Computed properties of LiAuS2 (P1)

LiAuS2 was built from LiAuO2 (C2/c) by replacing O by S, then rearranging the Li and Au atoms into a pattern of space group P1.

Method
Structure relaxed by PBE in the program Quantum ESPRESSO. Also run on that structure: the hybrid HSE06@PBE (GPAW) and r2SCAN (GPAW).

Computing times, on virtual CPUs of a shared server
Method | k-points | One run
PBE (Quantum ESPRESSO) | 4×4×4 | not given
r2SCAN (GPAW) | 4×4×4 | 20 min on 8 CPUs
HSE06@PBE (GPAW) | 3×2×2 | 2.8 min on 4 CPUs
One run is the wall time to compute the 16-atom cell from scratch, at fixed geometry with those k-points, plus any analysis of its bands, orbitals and charges, which differs between methods.

The cell's proportions changed by 40% as it relaxed. The formation energy's elemental references include the S8 molecule.

Structure
The crystal is triclinic (P1). Its primitive cell in POSCAR format:
LiAuS2
1.0
7.1081 -3.0332 0.0852
-3.2593 4.7107 5.9153
-1.916 -3.6941 5.6584
Li Au S
4 4 8
Direct
0.9781 0.4899 0.2532
0.8922 0.9736 0.7483
0.0592 0.525 0.7349
0.5002 0.0269 0.5036
0.0256 0.9233 0.3313
0.515 0.5232 0.9857
0.5233 0.032 0.9719
0.4735 0.4798 0.499
0.2391 0.3348 0.821
0.2608 0.8331 0.2993
0.3279 0.6829 0.953
0.2287 0.0892 0.5606
0.7101 0.3727 0.0017
0.7017 0.8517 0.468
0.7654 0.6428 0.2119
0.7993 0.2191 0.6568

Properties
Property | Method and value
Band gap (eV) | PBE gives 0.36, HSE06@PBE gives 0.89, r2SCAN gives 0.47
Formation energy (eV/atom) | PBE gives −0.409
Volume per atom (Å³) | PBE gives 20.31

In PBE the gap is indirect; the valence edge is mainly S p; the conduction edge is mainly S p and Au d. Local-orbital PBEsol+D3(BJ) in the program SIESTA has no result, as its relaxation didn't settle in 14 steps. The machine-learned potential SevenNet-l3i5 has no result, as it relaxes the crystal to another structure.

Stability
In PBE another ordering, of space group P-1, lies 35 meV/atom lower.